Relaxed structures: V4AuGa

In V4AuGa, every Au atom was replaced by Ni or Cu. Each began in the structure of V4AuGa, and the atoms and the lattice relaxed within its symmetry.

V4AuGa (Cmmm), relaxed in PBEsol:
{"group": "Cmmm", "cell": {"a": 4.408, "b": 8.648, "c": 4.398}, "sites": [["Au", "2a", 0, 0, 0], ["Ga", "2c", 0, 0.5, 0.5], ["V", "4i", 0, 0.3251, 0], ["V", "4j", 0, 0.1864, 0.5]]}

V4AuGa (Cmmm), relaxed in HSE06:
{"group": "Cmmm", "cell": {"a": 4.377, "b": 8.843, "c": 4.381}, "sites": [["Au", "2a", 0, 0, 0], ["Ga", "2c", 0, 0.5, 0.5], ["V", "4i", 0, 0.3236, 0], ["V", "4j", 0, 0.1897, 0.5]]}

V4AuGa (Cmmm), relaxed in HISS:
{"group": "Cmmm", "cell": {"a": 4.338, "b": 8.873, "c": 4.361}, "sites": [["Au", "2a", 0, 0, 0], ["Ga", "2c", 0, 0.5, 0.5], ["V", "4i", 0, 0.3232, 0], ["V", "4j", 0, 0.1902, 0.5]]}

V4NiGa (Cmmm), relaxed in r2SCAN:
{"group": "Cmmm", "cell": {"a": 4.299, "b": 8.398, "c": 4.338}, "sites": [["Ga", "2c", 0, 0.5, 0.5], ["Ni", "2a", 0, 0, 0], ["V", "4i", 0, 0.33, 0], ["V", "4j", 0, 0.174, 0.5]]}

V4NiGa (Cmmm), relaxed in PBEsol:
{"group": "Cmmm", "cell": {"a": 4.286, "b": 8.303, "c": 4.325}, "sites": [["Ga", "2c", 0, 0.5, 0.5], ["Ni", "2a", 0, 0, 0], ["V", "4i", 0, 0.3296, 0], ["V", "4j", 0, 0.1736, 0.5]]}

V4NiGa (Cmmm), relaxed in HSE06:
{"group": "Cmmm", "cell": {"a": 4.275, "b": 8.414, "c": 4.327}, "sites": [["Ga", "2c", 0, 0.5, 0.5], ["Ni", "2a", 0, 0, 0], ["V", "4i", 0, 0.3286, 0], ["V", "4j", 0, 0.1788, 0.5]]}

V4NiGa (Cmmm), relaxed in HISS:
{"group": "Cmmm", "cell": {"a": 4.239, "b": 8.426, "c": 4.309}, "sites": [["Ga", "2c", 0, 0.5, 0.5], ["Ni", "2a", 0, 0, 0], ["V", "4i", 0, 0.3291, 0], ["V", "4j", 0, 0.1806, 0.5]]}

V4CuGa (Cmmm), relaxed in PBEsol:
{"group": "Cmmm", "cell": {"a": 4.333, "b": 8.342, "c": 4.341}, "sites": [["Cu", "2a", 0, 0, 0], ["Ga", "2c", 0, 0.5, 0.5], ["V", "4i", 0, 0.3277, 0], ["V", "4j", 0, 0.176, 0.5]]}

V4CuGa (Cmmm), relaxed in HSE06:
{"group": "Cmmm", "cell": {"a": 4.331, "b": 8.542, "c": 4.329}, "sites": [["Cu", "2a", 0, 0, 0], ["Ga", "2c", 0, 0.5, 0.5], ["V", "4i", 0, 0.3229, 0], ["V", "4j", 0, 0.1811, 0.5]]}

V4CuGa (Cmmm), relaxed in HISS:
{"group": "Cmmm", "cell": {"a": 4.31, "b": 8.546, "c": 4.307}, "sites": [["Cu", "2a", 0, 0, 0], ["Ga", "2c", 0, 0.5, 0.5], ["V", "4i", 0, 0.3214, 0], ["V", "4j", 0, 0.1806, 0.5]]}

V4NiGa (Cmmm), held on the lattice of V4AuGa, relaxed in r2SCAN:
{"group": "Cmmm", "cell": {"a": 4.429, "b": 8.727, "c": 4.418}, "sites": [["Ga", "2c", 0, 0.5, 0.5], ["Ni", "2a", 0, 0, 0], ["V", "4i", 0, 0.3289, 0], ["V", "4j", 0, 0.1768, 0.5]]}

V4NiGa (Cmmm), held on the lattice of V4AuGa, relaxed in PBEsol:
{"group": "Cmmm", "cell": {"a": 4.408, "b": 8.648, "c": 4.398}, "sites": [["Ga", "2c", 0, 0.5, 0.5], ["Ni", "2a", 0, 0, 0], ["V", "4i", 0, 0.3282, 0], ["V", "4j", 0, 0.1766, 0.5]]}

V4NiGa (Cmmm), held on the lattice of V4AuGa, relaxed in HSE06:
{"group": "Cmmm", "cell": {"a": 4.377, "b": 8.84, "c": 4.382}, "sites": [["Ga", "2c", 0, 0.5, 0.5], ["Ni", "2a", 0, 0, 0], ["V", "4i", 0, 0.3274, 0], ["V", "4j", 0, 0.1829, 0.5]]}
